Computed properties of Cr3FeO6 (R3)

The starting structure is that of Cr2O3 (R-3c), with 1/4 of the Cr replaced by Fe in one ordered arrangement.

Method
Structure relaxed by PBE in the program VASP. Also run on that structure: mBJ (VASP) and PBEsol+U (Quantum ESPRESSO; U = 4 eV on Cr 3d and 3.5 eV on Fe 3d with atomic projectors).

Computing times, on virtual CPUs of a shared server
Method | k-points | One run
PBE (VASP) | 6×6×6 | not given
PBEsol+U (Quantum ESPRESSO) | 6×6×6 | 7.3 min on 2 CPUs
mBJ (VASP) | 6×6×6 | not given
One run is the wall time to compute the 10-atom cell from scratch, at fixed geometry with those k-points, plus any analysis of its bands, orbitals and charges, which differs between methods.

Bulk Cr3FeO6 was computed with one antiparallel order, which can lower its symmetry. At its relaxed geometry under PBE, the parallel order ends about 205 meV per magnetic atom higher, and no other order was tried.

Structure
The crystal is trigonal (R3). Its primitive cell in POSCAR format:
Cr3FeO6
1.0
-2.4822 -1.4331 -4.6205
0 2.8662 -4.6205
2.4822 -1.4331 -4.6205
O Cr Fe
6 3 1
Direct
0.5605 0.2527 0.9298
0.9298 0.5605 0.2527
0.2527 0.9298 0.5605
0.434 0.7637 0.0513
0.7637 0.0513 0.434
0.0513 0.434 0.7637
0.1562 0.1562 0.1562
0.8449 0.8449 0.8449
0.6517 0.6517 0.6517
0.3553 0.3553 0.3553

Cr has 6 O at 1.95 to 2.05 Å; Fe has 6 O at 1.96 to 2.16 Å.

Properties
Property | PBE | mBJ | PBEsol+U
Band gap (eV) | 0.27 | 2.03 | 1.76
Formation energy (eV/atom) | −1.801 | n/a | n/a
Spin moment per atom (μB) | 0.20 | 0.20 | 0.20
Volume per atom (Å³) | 9.86 | n/a | n/a

The PBE gap is so narrow that the bands may be crossed or inverted.

Experiment
A sample of this composition has been made, with a cell that fits R-3c (Grygar et al., 2003).

Stability
At 0 K, the machine-learned potential MACE-MPA-0 finds no imaginary vibration in a supercell of 80 atoms.